Relaxed structures: Ti2Pd2In

Films of Ti2Pd2In with (100) faces were cut to different thicknesses. Each has the bulk's composition, and bare surfaces. Indices refer to the conventional cell of the ordered crystal (P4/mbm). The in-plane lattice was held at the bulk's, and all atoms relaxed.

Ti2Pd2In (P4/mbm), relaxed in PBEsol:
{"group": "P4/mbm", "cell": {"a": 7.317, "c": 3.097}, "sites": [["In", "2b", 0, 0, 0.5], ["Pd", "4h", 0.1294, 0.3706, 0.5], ["Ti", "4g", 0.1675, 0.6675, 0]]}

Ti2Pd2In (P4/mbm), relaxed in r2SCAN+SOC:
{"group": "P4/mbm", "cell": {"a": 7.331, "c": 3.152}, "sites": [["In", "2b", 0, 0, 0.5], ["Pd", "4h", 0.1302, 0.3698, 0.5], ["Ti", "4g", 0.1669, 0.6669, 0]]}

The (100) surface of Ti2Pd2In (P4/mbm), 3.7 Å film, relaxed in r2SCAN:
5
Lattice="7.3274 0 0 0 3.1563 0 0 0 15.4749" pbc="T T F"
Pd 3.021 1.578 6.167
Ti 4.864 0 7.364
In 0 1.578 7.737
Ti 2.464 0 8.111
Pd 4.307 1.578 9.308

The (100) surface of Ti2Pd2In (P4/mbm), 3.7 Å film, relaxed in PBEsol:
5
Lattice="7.3165 0 0 0 3.0981 0 0 0 15.4749" pbc="T T F"
Pd 2.978 1.549 6.199
Ti 4.867 0 7.322
In 0 1.549 7.737
Ti 2.449 0 8.153
Pd 4.338 1.549 9.276

The (100) surface of Ti2Pd2In (P4/mbm), 3.7 Å film, relaxed in r2SCAN+SOC:
5
Lattice="7.331 0 0 0 3.1519 0 0 0 15.4749" pbc="T T F"
Pd 3.034 1.576 6.166
Ti 4.872 0 7.368
In 0 1.576 7.737
Ti 2.458 0 8.107
Pd 4.297 1.576 9.309

The (100) surface of Ti2Pd2In (P4/mbm), 7.4 Å film, relaxed in r2SCAN:
10
Lattice="7.3274 0 0 0 3.1563 0 0 0 19.156" pbc="T T F"
Pd 2.767 1.578 6.781
Ti 4.932 0 6.864
In 0.021 1.578 7.53
Pd 4.558 1.578 8.816
Ti 2.377 0 8.933
Ti 6.04 0 10.223
Pd 0.894 1.578 10.34
In 3.685 1.578 11.627
Ti 1.269 0 12.292
Pd 6.431 1.578 12.375

The (100) surface of Ti2Pd2In (P4/mbm), 7.4 Å film, relaxed in PBEsol:
10
Lattice="7.3165 0 0 0 3.0981 0 0 0 19.156" pbc="T T F"
Ti 4.926 0 6.833
Pd 2.762 1.549 6.787
In 0.022 1.549 7.557
Pd 4.543 1.549 8.801
Ti 2.38 0 8.928
Ti 6.038 0 10.228
Pd 0.885 1.549 10.355
In 3.68 1.549 11.599
Ti 1.268 0 12.323
Pd 6.42 1.549 12.369

The (100) surface of Ti2Pd2In (P4/mbm), 7.4 Å film, relaxed in r2SCAN+SOC:
10
Lattice="7.331 0 0 0 3.1519 0 0 0 19.156" pbc="T T F"
Pd 2.77 1.576 6.778
Ti 4.935 0 6.86
In 0.022 1.576 7.529
Pd 4.559 1.576 8.816
Ti 2.377 0 8.928
Ti 6.042 0 10.228
Pd 0.893 1.576 10.34
In 3.688 1.576 11.627
Ti 1.269 0 12.296
Pd 6.435 1.576 12.378

The (100) surface of Ti2Pd2In (P4/mbm), 11.0 Å film, relaxed in r2SCAN:
15
Lattice="7.3274 0 0 0 3.1563 0 0 0 22.8372" pbc="T T F"
Ti 5.009 0 6.817
Pd 2.831 1.578 6.784
In 0.094 1.578 7.592
Pd 4.631 1.578 8.767
Ti 2.425 0 8.954
Ti 6.126 0 10.199
Pd 0.949 1.578 10.444
In 3.664 1.578 11.419
Pd 6.379 1.578 12.393
Ti 1.201 0 12.638
Ti 4.902 0 13.883
Pd 2.697 1.578 14.07
In 7.233 1.578 15.245
Ti 2.318 0 16.02
Pd 4.497 1.578 16.053

The (100) surface of Ti2Pd2In (P4/mbm), 11.0 Å film, relaxed in PBEsol:
15
Lattice="7.3165 0 0 0 3.0981 0 0 0 22.8372" pbc="T T F"
Ti 4.997 0 6.798
Pd 2.824 1.549 6.8
In 0.087 1.549 7.624
Pd 4.614 1.549 8.765
Ti 2.424 0 8.953
Ti 6.106 0 10.21
Pd 0.939 1.549 10.45
In 3.658 1.549 11.419
Pd 6.377 1.549 12.387
Ti 1.211 0 12.628
Ti 4.893 0 13.884
Pd 2.703 1.549 14.072
In 7.229 1.549 15.214
Ti 2.32 0 16.039
Pd 4.492 1.549 16.038

The (100) surface of Ti2Pd2In (P4/mbm), 11.0 Å film, relaxed in r2SCAN+SOC:
15
Lattice="7.331 0 0 0 3.1519 0 0 0 22.8372" pbc="T T F"
Ti 5.013 0 6.813
Pd 2.834 1.576 6.781
In 0.095 1.576 7.593
Pd 4.633 1.576 8.766
Ti 2.426 0 8.95
Ti 6.13 0 10.199
Pd 0.948 1.576 10.443
In 3.665 1.576 11.419
Pd 6.382 1.576 12.394
Ti 1.201 0 12.638
Ti 4.905 0 13.888
Pd 2.698 1.576 14.071
In 7.236 1.576 15.244
Ti 2.318 0 16.025
Pd 4.497 1.576 16.056

The (100) surface of Ti2Pd2In (P4/mbm), 14.7 Å film, relaxed in r2SCAN:
20
Lattice="7.3274 0 0 0 3.1563 0 0 0 26.5183" pbc="T T F"
Ti 4.968 0 6.827
Pd 2.799 1.578 6.792
In 0.06 1.578 7.594
Pd 4.597 1.578 8.781
Ti 2.397 0 8.967
Ti 6.088 0 10.205
Pd 0.916 1.578 10.436
In 3.614 1.578 11.451
Pd 6.342 1.578 12.366
Ti 1.193 0 12.636
Ti 4.856 0 13.882
Pd 2.678 1.578 14.152
In 7.278 1.578 15.067
Pd 4.579 1.578 16.083
Ti 2.424 0 16.314
Ti 6.061 0 17.551
Pd 0.934 1.578 17.737
In 3.723 1.578 18.924
Ti 1.305 0 19.692
Pd 6.462 1.578 19.726

The (100) surface of Ti2Pd2In (P4/mbm), 14.7 Å film, relaxed in PBEsol:
20
Lattice="7.3165 0 0 0 3.0981 0 0 0 26.5183" pbc="T T F"
Ti 4.963 0 6.812
Pd 2.794 1.549 6.815
In 0.055 1.549 7.634
Pd 4.582 1.549 8.782
Ti 2.398 0 8.973
Ti 6.073 0 10.215
Pd 0.908 1.549 10.45
In 3.611 1.549 11.452
Pd 6.34 1.549 12.367
Ti 1.2 0 12.638
Ti 4.858 0 13.88
Pd 2.682 1.549 14.151
In 7.27 1.549 15.066
Pd 4.566 1.549 16.068
Ti 2.414 0 16.304
Ti 6.056 0 17.546
Pd 0.924 1.549 17.736
In 3.713 1.549 18.884
Ti 1.305 0 19.707
Pd 6.452 1.549 19.704

The (100) surface of Ti2Pd2In (P4/mbm), 14.7 Å film, relaxed in r2SCAN+SOC:
20
Lattice="7.331 0 0 0 3.1519 0 0 0 26.5183" pbc="T T F"
Ti 4.972 0 6.822
Pd 2.801 1.576 6.789
In 0.06 1.576 7.596
Pd 4.598 1.576 8.779
Ti 2.398 0 8.964
Ti 6.091 0 10.204
Pd 0.915 1.576 10.435
In 3.615 1.576 11.45
Pd 6.345 1.576 12.366
Ti 1.194 0 12.636
Ti 4.86 0 13.882
Pd 2.68 1.576 14.153
In 7.281 1.576 15.068
Pd 4.581 1.576 16.083
Ti 2.425 0 16.315
Ti 6.063 0 17.555
Pd 0.933 1.576 17.739
In 3.725 1.576 18.923
Ti 1.306 0 19.696
Pd 6.466 1.576 19.729
